Relaxed structures from a DFT study of interstitial Fe in HfO2 (P42/nmc)

They can include metastable forms and reference structures, such as a clean host or a free molecule. Learned potentials proposed many of the starting structures, and made any amorphous part.

A periodic cell (FeHf20O40, charge +5, atomic moments summing to 2.8 μB), relaxed in r2SCAN:
61
Lattice="3.5764 7.1528 -5.2019 3.5764 7.1528 5.2019 7.1528 -3.5764 -5.2019" pbc="T T T"
O 9.73 2.752 -7.997
O 7.951 4.448 -7.612
Hf 6.151 4.332 -6.56
Hf 9.757 4.478 -6.517
O 6.27 6.248 -5.979
O 6.206 2.67 -5.412
O 9.875 2.718 -5.403
O 9.794 6.341 -5.43
O 13.604 9.931 -5.446
O 7.939 0.992 -5.06
O 8.11 4.449 -5.08
O 4.496 4.452 -5.024
O 11.662 8.158 -5.018
O 7.637 8.051 -4.661
O 4.887 8.052 -4.644
Hf 7.998 -0.7 -4.001
Hf 8.036 2.733 -3.966
Hf 8.299 6.145 -3.96
Hf 4.248 6.143 -3.911
Hf 4.567 2.711 -3.847
Hf 11.715 6.385 -3.841
Hf 11.489 9.82 -3.807
O 6.275 6.107 -3.563
Fe 6.266 7.88 -3.38
O 6.246 9.645 -2.921
O 6.36 -1.078 -2.811
O 2.748 2.689 -2.819
O 6.345 2.685 -2.783
O 9.749 2.772 -2.802
O 9.912 6.317 -2.79
O 9.685 9.707 -2.791
O 8.149 0.803 -2.462
O 7.948 11.601 -2.459
O 4.503 4.543 -2.411
O 7.992 4.615 -2.437
O 11.623 8.072 -2.381
O 4.564 0.881 -2.208
O 4.784 7.612 -2.181
O 7.776 7.687 -2.2
Hf 6.4 0.884 -1.391
Hf 9.733 4.492 -1.384
Hf 2.714 1.067 -1.335
Hf 2.708 4.582 -1.33
Hf 9.81 8.004 -1.275
Hf 6.254 4.392 -1.238
Hf 6.281 11.723 -1.218
Hf 6.279 8.055 -0.798
O 6.072 2.598 -0.205
O 2.683 2.871 -0.247
O 6.409 6.168 -0.208
O 9.901 6.184 -0.189
O 6.262 9.955 -0.15
O 8.029 4.335 0.185
O 4.53 4.608 0.173
O 8.094 8.028 0.392
O 4.489 8.119 0.382
Hf 4.456 2.906 1.188
Hf 8.062 6.122 1.32
Hf 4.366 6.326 1.373
O 6.236 6.328 2.249
O 4.451 8.088 3.001

A periodic cell (FeHf48O96, charge +2), relaxed in r2SCAN:
145
Lattice="0 -7.1528 10.4038 7.1528 -10.7293 0 7.1528 10.7293 0" pbc="T T T"
O 8.065 -6.122 0.227
O 4.432 -2.803 0.227
O 7.96 0.891 0.236
O 11.705 0.889 0.236
O 4.447 4.606 0.226
O 8.084 7.925 0.226
O 4.589 -6.357 0.272
O 7.889 -2.589 0.316
O 11.773 -2.59 0.315
O 7.927 4.374 0.272
O 1.244 0.901 0.547
O 4.119 0.903 0.546
Hf 8.018 -7.873 1.212
Hf 0.867 -1.054 1.217
Hf 4.496 -1.052 1.217
Hf 4.498 2.857 1.216
Hf 4.489 -4.57 1.274
Hf 8.037 -4.368 1.301
Hf 11.633 -4.369 1.3
Hf 8.037 2.635 1.338
Hf 11.635 2.634 1.334
Hf 8.03 6.159 1.276
Hf 8.041 -0.85 1.352
Hf 11.627 -0.85 1.354
Fe 2.681 0.901 1.902
O 9.834 -7.887 2.184
O 2.681 -1.041 2.188
O 6.301 -8.125 2.293
O 2.682 -4.534 2.291
O 6.254 -4.471 2.308
O 9.835 -4.415 2.33
O 9.834 -0.852 2.338
O 6.214 -0.818 2.303
O 13.456 -0.821 2.303
O 6.216 2.606 2.293
O 9.837 2.635 2.307
O 6.263 6.257 2.308
O 8.041 -6.25 2.847
O 0.889 -2.695 2.844
O 4.474 -2.693 2.844
O 4.476 4.48 2.846
O 4.488 -6.318 2.877
O 8.033 -2.626 2.887
O 11.635 -2.626 2.887
O 8.026 0.899 2.873
O 11.644 0.892 2.873
O 8.031 4.409 2.877
O 8.251 -9.84 3.06
O 4.266 0.891 3.059
Hf 6.328 -9.837 3.858
Hf 2.684 -6.274 3.877
Hf 6.287 -6.26 3.923
Hf 9.835 -6.213 3.87
Hf 2.682 -2.747 3.854
Hf 6.232 -2.683 3.916
Hf 9.834 -2.651 3.899
Hf 13.438 -2.68 3.917
Hf 6.189 0.891 3.859
Hf 9.835 0.902 3.896
Hf 6.231 4.471 3.924
Hf 2.682 0.867 4.379
O 6.325 -11.602 4.913
O 6.362 -8.071 4.897
O 2.679 -4.505 4.882
O 6.297 -4.469 4.897
O 13.371 -4.466 4.896
O 9.831 -4.438 4.907
O 6.185 -0.876 4.912
O 9.835 -0.866 4.923
O 6.153 2.658 4.896
O 9.828 2.683 4.9
O 9.839 -7.944 4.985
O 2.68 -1.045 4.996
O 4.5 -9.819 5.44
O 8.01 0.906 5.439
O 4.517 -6.283 5.488
O 8.031 -6.222 5.459
O 11.639 -6.219 5.46
O 0.838 -2.74 5.465
O 4.522 -2.743 5.463
O 8.034 -2.641 5.469
O 11.633 -2.642 5.469
O 7.992 4.449 5.49
O 8.118 -9.854 5.647
O 4.399 0.873 5.647
Hf 8.024 -11.719 6.541
Hf 4.453 -8.067 6.503
Hf 8.031 -7.987 6.516
Hf 11.633 -7.987 6.516
Hf 0.893 -4.508 6.513
Hf 4.469 -4.509 6.514
Hf 8.048 -4.427 6.461
Hf 11.621 -4.425 6.462
Hf 4.495 -0.993 6.536
Hf 8.048 -0.855 6.484
Hf 11.62 -0.853 6.482
Hf 8.06 2.661 6.498
O 6.234 -11.645 7.526
O 2.68 -7.999 7.464
O 6.249 -7.996 7.507
O 2.682 -4.493 7.454
O 6.28 -4.507 7.501
O 9.834 -4.462 7.499
O 13.388 -4.503 7.502
O 6.279 -0.911 7.527
O 9.834 -0.9 7.502
O 6.267 2.739 7.505
O 9.838 -11.604 7.554
O 9.831 -8.077 7.55
O 4.46 -9.829 8.033
O 8.087 -6.283 8.043
O 11.58 -6.286 8.043
O 8.054 0.9 8.032
O 8.049 -13.397 8.052
O 4.469 -2.671 8.051
O 8.042 -2.714 8.073
O 11.623 -2.715 8.074
O 8.015 -9.821 8.159
O 0.892 -6.225 8.162
O 4.47 -6.229 8.161
O 4.501 0.92 8.159
Hf 6.313 -6.254 9.016
Hf 13.354 -6.256 9.014
Hf 9.833 -2.766 9.042
Hf 6.258 -13.406 9.088
Hf 2.681 -9.936 9.084
Hf 6.232 -9.833 9.108
Hf 9.836 -9.767 9.055
Hf 9.833 -6.281 9.099
Hf 2.68 -6.246 9.134
Hf 6.256 -2.677 9.09
Hf 2.683 -2.556 9.1
Hf 6.283 0.895 9.107
O 2.683 -8.138 10.012
O 2.678 -4.36 10.015
O 6.471 -15.242 10.078
O 6.234 -11.627 10.102
O 6.026 -7.992 10.08
O 6.042 -4.511 10.077
O 9.832 -4.507 10.13
O 9.834 -1.027 10.105
O 6.277 -0.897 10.103
O 6.487 2.736 10.081
O 9.833 -11.486 10.159
O 9.831 -8.029 10.173

A periodic cell (FeHf48O96, charge +4, atomic moments summing to 1.9 μB), relaxed in r2SCAN:
145
Lattice="0 -7.1528 10.4038 7.1528 -10.7293 0 7.1528 10.7293 0" pbc="T T T"
O 4.618 -6.399 0.23
O 8.079 -6.055 0.183
O 4.407 -2.85 0.191
O 7.914 0.885 0.192
O 11.753 0.882 0.194
O 7.892 4.333 0.234
O 4.435 4.677 0.182
O 8.123 7.894 0.201
O 7.789 -2.55 0.306
O 11.88 -2.552 0.309
O 1.335 0.914 0.604
O 4.038 0.919 0.61
Hf 7.978 -7.788 1.152
Hf 4.486 -4.628 1.234
Hf 0.822 -1.107 1.173
Hf 4.53 -1.119 1.154
Hf 4.542 2.942 1.152
Hf 8.03 6.108 1.232
Hf 8.037 -4.305 1.282
Hf 11.625 -4.307 1.29
Hf 8.047 -0.829 1.341
Hf 11.607 -0.835 1.344
Hf 8.044 2.617 1.314
Hf 11.626 2.613 1.314
Fe 2.685 0.914 1.898
O 9.834 -8.031 2.106
O 2.684 -0.88 2.105
O 6.308 -8.164 2.242
O 6.209 2.583 2.248
O 2.683 -4.547 2.288
O 6.248 -4.469 2.289
O 9.828 -4.383 2.334
O 9.827 -0.851 2.344
O 6.203 -0.773 2.26
O 13.453 -0.786 2.267
O 9.834 2.647 2.298
O 6.266 6.268 2.287
O 4.5 -6.338 2.84
O 8.077 -6.3 2.79
O 0.929 -2.622 2.804
O 4.434 -2.623 2.797
O 8.032 0.901 2.845
O 11.63 0.897 2.844
O 4.435 4.44 2.788
O 8.016 4.4 2.839
O 8.021 -2.6 2.864
O 11.639 -2.603 2.863
O 8.314 -9.852 3.09
O 4.198 0.898 3.097
Hf 6.319 -9.833 3.832
Hf 2.681 -6.305 3.825
Hf 6.19 0.897 3.829
Hf 6.306 -6.248 3.896
Hf 9.831 -6.145 3.916
Hf 2.682 -2.818 3.886
Hf 6.21 -2.675 3.888
Hf 13.452 -2.678 3.889
Hf 9.83 -2.604 3.883
Hf 9.831 0.915 3.875
Hf 6.209 4.476 3.894
Hf 2.678 0.861 4.485
O 6.452 -8.065 4.838
O 6.069 2.664 4.847
O 6.391 -11.605 4.877
O 2.683 -4.563 4.876
O 6.326 -4.456 4.866
O 13.341 -4.461 4.862
O 9.834 -4.378 4.904
O 6.115 -0.873 4.871
O 9.836 -0.824 4.932
O 9.837 2.675 4.894
O 9.827 -7.924 4.955
O 2.682 -1.082 4.99
O 4.566 -9.808 5.392
O 8.07 -6.18 5.41
O 11.595 -6.183 5.411
O 0.861 -2.787 5.419
O 4.498 -2.784 5.414
O 8.026 -2.6 5.433
O 11.648 -2.602 5.431
O 7.955 0.92 5.395
O 7.945 4.429 5.449
O 4.573 -6.297 5.45
O 8.136 -9.861 5.674
O 4.372 0.869 5.676
Hf 8.045 -4.386 6.431
Hf 11.623 -4.387 6.43
Hf 8.022 -11.761 6.501
Hf 4.447 -8.065 6.485
Hf 8.028 -7.957 6.48
Hf 11.644 -7.96 6.483
Hf 0.897 -4.544 6.498
Hf 4.466 -4.539 6.495
Hf 4.493 -1.03 6.501
Hf 8.054 -0.833 6.474
Hf 11.619 -0.832 6.469
Hf 8.065 2.663 6.483
O 2.678 -7.931 7.434
O 2.683 -4.552 7.426
O 6.244 -11.636 7.502
O 9.834 -11.559 7.547
O 9.834 -8.063 7.52
O 6.247 -7.962 7.462
O 6.283 -4.496 7.475
O 13.386 -4.496 7.473
O 9.834 -4.443 7.48
O 6.271 -0.907 7.497
O 9.838 -0.905 7.497
O 6.27 2.764 7.47
O 8.069 -13.392 8.007
O 4.445 -9.816 7.987
O 8.098 -6.28 7.994
O 11.572 -6.276 7.996
O 4.449 -2.661 8.004
O 8.042 -2.699 8.037
O 11.63 -2.702 8.036
O 8.074 0.91 7.992
O 0.89 -6.212 8.142
O 4.474 -6.215 8.14
O 7.999 -9.768 8.155
O 4.516 0.963 8.155
Hf 6.268 -13.394 9.037
Hf 9.833 -9.739 8.982
Hf 6.325 -6.251 8.96
Hf 13.343 -6.248 8.963
Hf 9.838 -2.793 9.002
Hf 6.254 -2.661 9.037
Hf 2.682 -9.965 9.083
Hf 6.223 -9.837 9.068
Hf 9.835 -6.293 9.057
Hf 2.684 -6.234 9.081
Hf 2.683 -2.495 9.096
Hf 6.292 0.897 9.072
O 6.553 -15.243 10.03
O 2.709 -8.142 9.973
O 5.924 -7.973 10.02
O 5.963 -4.512 10.03
O 2.678 -4.32 9.979
O 6.598 2.761 10.025
O 6.208 -11.629 10.07
O 9.833 -4.533 10.122
O 9.832 -1.074 10.104
O 6.319 -0.896 10.066
O 9.833 -11.405 10.168
O 9.835 -8.03 10.177

A periodic cell (FeHf48O96, atomic moments summing to 2 μB), relaxed in r2SCAN:
145
Lattice="0 -7.1528 10.4038 7.1528 -10.7293 0 7.1528 10.7293 0" pbc="T T T"
O 8.044 -6.193 0.244
O 4.44 -2.739 0.236
O 4.444 4.531 0.245
O 8.047 7.986 0.236
O 4.487 -6.288 0.287
O 8.005 -2.651 0.317
O 11.642 -2.652 0.317
O 7.992 0.894 0.28
O 11.656 0.894 0.282
O 8.007 4.439 0.286
O 0.935 0.896 0.352
O 4.397 0.898 0.353
Hf 8.01 -7.957 1.262
Hf 4.471 -4.498 1.295
Hf 8.034 -4.438 1.313
Hf 11.617 -4.44 1.309
Hf 0.855 -0.982 1.261
Hf 4.491 -0.979 1.262
Hf 8.035 -0.876 1.328
Hf 11.618 -0.877 1.328
Hf 8.031 2.667 1.316
Hf 11.623 2.669 1.316
Hf 4.487 2.77 1.268
Hf 8.028 6.229 1.296
Fe 2.67 0.894 1.75
O 6.257 -8.069 2.329
O 9.824 -7.81 2.262
O 2.672 -4.482 2.294
O 6.247 -4.469 2.304
O 9.826 -4.46 2.326
O 2.672 -1.133 2.251
O 6.241 -0.869 2.333
O 9.826 -0.875 2.328
O 13.409 -0.873 2.334
O 6.244 2.66 2.329
O 9.826 2.663 2.301
O 6.25 6.254 2.304
O 4.464 -6.275 2.888
O 8.007 -6.213 2.886
O 0.85 -2.733 2.87
O 4.493 -2.727 2.871
O 8.037 -2.668 2.904
O 11.614 -2.671 2.904
O 8.032 0.894 2.885
O 11.623 0.894 2.886
O 4.494 4.515 2.887
O 8.037 4.454 2.888
O 8.108 -9.833 2.973
O 4.391 0.894 2.971
Hf 2.671 -2.7 3.842
Hf 6.28 -9.836 3.881
Hf 2.675 -6.261 3.894
Hf 6.248 -6.264 3.925
Hf 9.827 -6.242 3.861
Hf 6.244 -2.678 3.921
Hf 9.825 -2.683 3.911
Hf 13.405 -2.679 3.92
Hf 6.221 0.894 3.88
Hf 9.828 0.892 3.896
Hf 6.253 4.468 3.923
Hf 2.673 0.897 4.198
O 6.274 -11.61 4.927
O 6.278 -8.064 4.926
O 2.677 -4.48 4.886
O 6.253 -4.47 4.912
O 9.822 -4.462 4.918
O 13.398 -4.47 4.913
O 6.223 -0.878 4.926
O 9.826 -0.893 4.92
O 6.221 2.668 4.925
O 9.825 2.683 4.894
O 9.831 -7.965 4.976
O 2.671 -0.977 4.963
O 4.456 -9.833 5.47
O 4.477 -6.269 5.489
O 8.003 -6.242 5.497
O 11.648 -6.241 5.497
O 0.85 -2.702 5.474
O 4.498 -2.702 5.475
O 8.026 -2.669 5.494
O 11.622 -2.671 5.493
O 8.041 0.897 5.468
O 8.024 4.462 5.489
O 8.082 -9.838 5.578
O 4.419 0.894 5.578
Hf 8.029 -11.672 6.529
Hf 4.46 -8.06 6.497
Hf 8.031 -8.011 6.534
Hf 11.626 -8.01 6.537
Hf 0.882 -4.48 6.495
Hf 4.463 -4.481 6.495
Hf 8.035 -4.455 6.496
Hf 11.619 -4.455 6.497
Hf 4.467 -0.941 6.526
Hf 8.038 -0.874 6.495
Hf 11.611 -0.876 6.495
Hf 8.039 2.67 6.495
O 6.236 -11.631 7.526
O 9.825 -11.614 7.541
O 2.673 -8.031 7.474
O 6.239 -8.035 7.529
O 2.672 -4.47 7.47
O 6.251 -4.473 7.517
O 9.827 -4.496 7.513
O 13.401 -4.472 7.518
O 6.26 -0.901 7.524
O 9.825 -0.893 7.506
O 6.264 2.693 7.53
O 9.828 -8.044 7.553
O 8.036 -13.391 8.065
O 4.458 -9.835 8.055
O 8.029 -9.826 8.14
O 8.034 -6.28 8.094
O 11.62 -6.28 8.096
O 0.883 -6.246 8.107
O 4.46 -6.247 8.11
O 4.462 -2.662 8.065
O 8.043 -2.699 8.092
O 11.607 -2.697 8.092
O 4.47 0.902 8.14
O 8.039 0.892 8.056
Hf 6.25 -13.401 9.096
Hf 2.673 -9.88 9.084
Hf 6.233 -9.838 9.103
Hf 9.826 -9.806 9.115
Hf 2.671 -6.252 9.1
Hf 6.247 -6.259 9.101
Hf 9.827 -6.27 9.102
Hf 13.407 -6.26 9.107
Hf 6.247 -2.677 9.095
Hf 9.825 -2.715 9.1
Hf 2.674 -2.624 9.098
Hf 6.266 0.886 9.104
O 2.662 -8.083 10.042
O 2.667 -4.426 10.047
O 6.305 -15.194 10.118
O 6.237 -11.621 10.112
O 9.823 -11.577 10.137
O 6.182 -8.046 10.125
O 13.463 -8.05 10.127
O 6.184 -4.468 10.117
O 9.825 -4.492 10.122
O 6.248 -0.898 10.112
O 9.823 -0.94 10.102
O 9.824 -8.028 10.152

A periodic cell (FeHf48O96, charge +1, atomic moments summing to 3 μB), relaxed in r2SCAN:
145
Lattice="0 -7.1528 10.4038 7.1528 -10.7293 0 7.1528 10.7293 0" pbc="T T T"
O 4.473 -6.272 0.281
O 8.076 -6.228 0.262
O 4.466 -2.724 0.255
O 8.059 -2.672 0.295
O 11.628 -2.668 0.295
O 0.846 0.896 0.341
O 4.554 0.893 0.348
O 8.022 0.894 0.28
O 11.659 0.892 0.279
O 4.471 4.513 0.26
O 8.057 4.457 0.28
O 8.072 8.013 0.257
Hf 7.956 -7.95 1.307
Hf 4.477 -4.503 1.3
Hf 8.051 -4.445 1.303
Hf 11.629 -4.438 1.306
Hf 0.804 -0.992 1.301
Hf 4.573 -0.998 1.299
Hf 8.075 -0.887 1.299
Hf 11.604 -0.884 1.304
Fe 2.697 0.892 1.303
Hf 8.07 2.675 1.297
Hf 11.603 2.673 1.296
Hf 4.571 2.785 1.298
Hf 8.047 6.23 1.295
O 6.219 -8.051 2.342
O 9.842 -7.981 2.258
O 6.263 -4.477 2.312
O 9.841 -4.519 2.318
O 2.685 -4.422 2.301
O 2.688 -0.966 2.255
O 6.306 -0.893 2.344
O 9.838 -0.903 2.328
O 13.375 -0.884 2.343
O 6.304 2.676 2.343
O 9.838 2.688 2.312
O 6.264 6.259 2.312
O 8.081 -9.83 2.925
O 8.025 -6.294 2.884
O 4.46 -6.232 2.879
O 0.87 -2.652 2.872
O 4.504 -2.655 2.871
O 8.063 -2.713 2.89
O 11.616 -2.708 2.89
O 4.444 0.886 2.929
O 8.061 0.894 2.882
O 11.614 0.893 2.883
O 4.502 4.44 2.881
O 8.062 4.496 2.877
Hf 6.257 -9.836 3.897
Hf 2.683 -6.255 3.908
Hf 6.24 -6.259 3.918
Hf 9.841 -6.25 3.876
Hf 2.687 -2.688 3.866
Hf 6.278 -2.676 3.918
Hf 9.838 -2.688 3.913
Hf 13.403 -2.678 3.92
Hf 6.265 0.891 3.895
Hf 9.836 0.893 3.909
Hf 6.284 4.468 3.918
Hf 2.686 0.9 4.042
O 6.277 -11.612 4.925
O 6.269 -8.055 4.93
O 9.84 -8.008 4.932
O 2.682 -4.463 4.891
O 6.254 -4.468 4.921
O 9.84 -4.474 4.916
O 13.424 -4.47 4.92
O 2.683 -0.926 4.927
O 6.245 -0.884 4.926
O 9.839 -0.899 4.925
O 6.256 2.671 4.929
O 9.838 2.681 4.903
O 4.478 -9.838 5.478
O 8.093 -9.831 5.522
O 4.483 -6.26 5.476
O 8.034 -6.247 5.489
O 11.644 -6.249 5.487
O 0.883 -2.686 5.474
O 4.484 -2.687 5.473
O 8.04 -2.68 5.486
O 11.638 -2.68 5.486
O 4.429 0.897 5.523
O 8.05 0.89 5.478
O 8.042 4.466 5.474
Hf 8.054 -11.638 6.509
Hf 4.493 -8.053 6.494
Hf 8.047 -8.026 6.515
Hf 11.627 -8.028 6.515
Hf 0.879 -4.467 6.488
Hf 4.492 -4.464 6.49
Hf 8.048 -4.469 6.506
Hf 11.625 -4.468 6.503
Hf 4.471 -0.911 6.508
Hf 8.057 -0.89 6.503
Hf 11.623 -0.89 6.502
Hf 8.034 2.674 6.493
O 6.259 -11.627 7.523
O 9.839 -11.631 7.526
O 6.268 -8.055 7.532
O 2.686 -8.004 7.481
O 9.837 -8.036 7.532
O 2.685 -4.508 7.476
O 6.27 -4.456 7.524
O 9.838 -4.486 7.518
O 13.405 -4.458 7.524
O 6.265 -0.896 7.523
O 9.84 -0.884 7.516
O 6.256 2.673 7.529
O 8.058 -13.422 8.074
O 4.467 -9.82 8.071
O 8.052 -9.844 8.105
O 0.865 -6.255 8.073
O 4.506 -6.256 8.076
O 8.04 -6.265 8.095
O 11.635 -6.266 8.093
O 4.468 -2.69 8.073
O 8.058 -2.675 8.085
O 11.62 -2.678 8.086
O 4.473 0.887 8.106
O 8.06 0.91 8.071
Hf 2.684 -6.257 8.967
Hf 6.262 -13.403 9.081
Hf 6.257 -9.851 9.086
Hf 2.686 -9.84 9.108
Hf 9.838 -9.832 9.107
Hf 6.258 -6.261 9.131
Hf 9.836 -6.265 9.088
Hf 13.415 -6.26 9.124
Hf 2.686 -2.672 9.112
Hf 6.262 -2.667 9.083
Hf 9.838 -2.689 9.104
Hf 6.269 0.885 9.085
O 6.292 -15.179 10.13
O 6.272 -11.629 10.114
O 9.841 -11.609 10.121
O 6.242 -8.073 10.134
O 13.45 -8.067 10.133
O 2.695 -8.013 10.075
O 9.838 -8.034 10.136
O 2.709 -4.501 10.074
O 9.843 -4.487 10.122
O 6.238 -4.446 10.129
O 6.273 -0.891 10.114
O 9.84 -0.909 10.108

A periodic cell (FeHf48O96, charge +3, atomic moments summing to 1 μB), relaxed in r2SCAN:
145
Lattice="0 -7.1528 10.4038 7.1528 -10.7293 0 7.1528 10.7293 0" pbc="T T T"
O 4.608 -6.375 0.249
O 8.07 -6.1 0.211
O 4.424 -2.825 0.212
O 7.946 0.889 0.211
O 11.719 0.886 0.21
O 7.907 4.356 0.249
O 4.445 4.63 0.21
O 8.093 7.906 0.212
O 7.857 -2.573 0.3
O 11.806 -2.574 0.301
O 1.29 0.903 0.565
O 4.072 0.905 0.566
Hf 7.986 -7.837 1.19
Hf 0.838 -1.089 1.198
Hf 4.523 -1.088 1.194
Hf 4.526 2.895 1.194
Hf 4.485 -4.598 1.255
Hf 8.036 -4.342 1.286
Hf 11.631 -4.342 1.286
Hf 8.047 -0.843 1.34
Hf 11.617 -0.843 1.341
Hf 8.044 2.626 1.322
Hf 11.626 2.625 1.318
Hf 8.03 6.132 1.256
Fe 2.681 0.905 1.866
O 9.833 -7.967 2.14
O 2.681 -0.956 2.147
O 6.293 -8.138 2.273
O 2.68 -4.534 2.284
O 6.25 -4.47 2.296
O 9.834 -4.412 2.327
O 9.832 -0.857 2.334
O 6.217 -0.805 2.284
O 13.449 -0.806 2.284
O 6.221 2.593 2.273
O 9.836 2.64 2.299
O 6.264 6.258 2.297
O 8.055 -6.282 2.823
O 0.904 -2.658 2.823
O 4.456 -2.658 2.823
O 4.46 4.447 2.823
O 4.489 -6.319 2.854
O 8.03 -2.624 2.868
O 11.636 -2.623 2.869
O 8.032 0.898 2.853
O 11.635 0.892 2.854
O 8.027 4.407 2.854
O 8.275 -9.836 3.059
O 4.239 0.894 3.059
Hf 6.32 -9.837 3.844
Hf 6.194 0.89 3.844
Hf 2.682 -6.291 3.853
Hf 6.29 -6.258 3.907
Hf 9.834 -6.182 3.884
Hf 2.68 -2.78 3.868
Hf 6.226 -2.684 3.901
Hf 13.441 -2.681 3.904
Hf 9.832 -2.634 3.882
Hf 9.833 0.902 3.884
Hf 6.225 4.472 3.909
Hf 2.681 0.863 4.417
O 6.354 -11.603 4.895
O 6.395 -8.069 4.874
O 2.679 -4.531 4.873
O 6.301 -4.468 4.88
O 13.366 -4.466 4.88
O 9.831 -4.415 4.902
O 6.155 -0.879 4.894
O 9.836 -0.856 4.92
O 6.12 2.657 4.873
O 9.828 2.675 4.891
O 9.84 -7.935 4.971
O 2.677 -1.058 4.987
O 4.528 -9.818 5.417
O 8.046 -6.206 5.435
O 11.625 -6.204 5.437
O 0.849 -2.757 5.445
O 4.508 -2.761 5.442
O 8.022 -2.628 5.447
O 11.645 -2.628 5.447
O 7.983 0.905 5.416
O 4.535 -6.294 5.465
O 7.973 4.437 5.467
O 8.13 -9.855 5.649
O 4.384 0.869 5.65
Hf 8.046 -4.411 6.444
Hf 11.622 -4.41 6.445
Hf 8.024 -11.733 6.527
Hf 4.452 -8.071 6.493
Hf 8.029 -7.974 6.494
Hf 11.632 -7.976 6.496
Hf 0.891 -4.524 6.501
Hf 4.469 -4.526 6.502
Hf 4.495 -1.009 6.521
Hf 8.048 -0.851 6.474
Hf 11.619 -0.848 6.472
Hf 8.059 2.656 6.486
O 2.679 -7.984 7.444
O 2.681 -4.519 7.433
O 6.234 -11.65 7.514
O 9.839 -11.596 7.546
O 9.828 -8.08 7.535
O 6.252 -7.99 7.49
O 6.282 -4.511 7.487
O 9.833 -4.453 7.486
O 13.383 -4.507 7.488
O 6.277 -0.913 7.515
O 9.832 -0.907 7.493
O 6.265 2.748 7.487
O 8.054 -13.398 8.033
O 4.455 -9.829 8.013
O 8.094 -6.281 8.017
O 11.57 -6.286 8.016
O 4.462 -2.675 8.031
O 8.058 0.901 8.012
O 8.01 -9.823 8.147
O 0.889 -6.224 8.147
O 4.473 -6.23 8.144
O 8.038 -2.712 8.052
O 11.624 -2.714 8.053
O 4.505 0.927 8.148
Hf 9.834 -9.76 9.022
Hf 6.321 -6.254 8.985
Hf 13.345 -6.257 8.983
Hf 9.832 -2.776 9.016
Hf 6.26 -13.403 9.065
Hf 2.68 -9.947 9.077
Hf 6.231 -9.837 9.087
Hf 9.832 -6.286 9.078
Hf 2.68 -6.242 9.1
Hf 6.251 -2.674 9.068
Hf 2.682 -2.54 9.093
Hf 6.284 0.893 9.086
O 2.685 -8.144 9.985
O 2.679 -4.348 9.987
O 6.509 -15.249 10.055
O 6.23 -11.628 10.085
O 5.984 -7.984 10.055
O 6.004 -4.518 10.055
O 9.831 -4.514 10.122
O 9.833 -1.049 10.099
O 6.283 -0.898 10.086
O 6.529 2.745 10.055
O 9.834 -11.46 10.158
O 9.833 -8.029 10.167
